Relaxed structures: Pt3Cu4Sn

In Pt3Cu4Sn, a fraction x of the Sn atoms was replaced by Pb. Every composition used one cell of 16 atoms with 2 of these sites, and the atoms and the lattice relaxed.

Pt3Cu4Sn (P-1), relaxed in r2SCAN:
{"group": "P-1", "cell": {"a": 3.903, "b": 4.669, "c": 7.143, "alpha": 77.14, "beta": 74.21, "gamma": 65.36}, "sites": [["Cu", "2i", 0.2439, 0.8721, 0.6398], ["Cu", "2i", 0.2561, 0.3745, 0.1132], ["Pt", "1a", 0, 0, 0], ["Pt", "2i", 0.4958, 0.7521, 0.2559], ["Sn", "1g", 0, 0.5, 0.5]]}

Pt3Cu4Sn (P-1), relaxed in PBEsol:
{"group": "P-1", "cell": {"a": 3.884, "b": 4.64, "c": 7.11, "alpha": 77.32, "beta": 74.21, "gamma": 65.31}, "sites": [["Cu", "2i", 0.2443, 0.872, 0.6392], ["Cu", "2i", 0.2556, 0.375, 0.1137], ["Pt", "1a", 0, 0, 0], ["Pt", "2i", 0.496, 0.7528, 0.255], ["Sn", "1g", 0, 0.5, 0.5]]}

Pt6Cu8SnPb (P-1), relaxed in PBEsol:
{"group": "P-1", "cell": {"a": 4.65, "b": 7.151, "c": 7.232, "alpha": 106.76, "beta": 100.83, "gamma": 90.73}, "sites": [["Cu", "2i", 0.056, 0.6409, 0.188], ["Cu", "2i", 0.1902, 0.8919, 0.5673], ["Cu", "2i", 0.3115, 0.1134, 0.9334], ["Cu", "2i", 0.434, 0.3546, 0.2995], ["Pb", "1g", 0, 0.5, 0.5], ["Pt", "2i", 0.1235, 0.75, 0.8805], ["Pt", "2i", 0.2483, 0.0012, 0.2517], ["Pt", "2i", 0.3908, 0.2554, 0.6264], ["Sn", "1e", 0.5, 0.5, 0]]}

Pt3Cu4Pb (P-1), relaxed in r2SCAN:
{"group": "P-1", "cell": {"a": 3.956, "b": 4.679, "c": 7.26, "alpha": 77.62, "beta": 74.23, "gamma": 65.06}, "sites": [["Cu", "2i", 0.2444, 0.8603, 0.6505], ["Cu", "2i", 0.2568, 0.3799, 0.1068], ["Pb", "1g", 0, 0.5, 0.5], ["Pt", "1a", 0, 0, 0], ["Pt", "2i", 0.4902, 0.7684, 0.2509]]}

Pt3Cu4Pb (P-1), relaxed in PBEsol:
{"group": "P-1", "cell": {"a": 3.934, "b": 4.653, "c": 7.21, "alpha": 77.74, "beta": 74.21, "gamma": 65.04}, "sites": [["Cu", "2i", 0.2449, 0.8613, 0.6484], ["Cu", "2i", 0.256, 0.3803, 0.108], ["Pb", "1g", 0, 0.5, 0.5], ["Pt", "1a", 0, 0, 0], ["Pt", "2i", 0.4908, 0.7681, 0.2502]]}
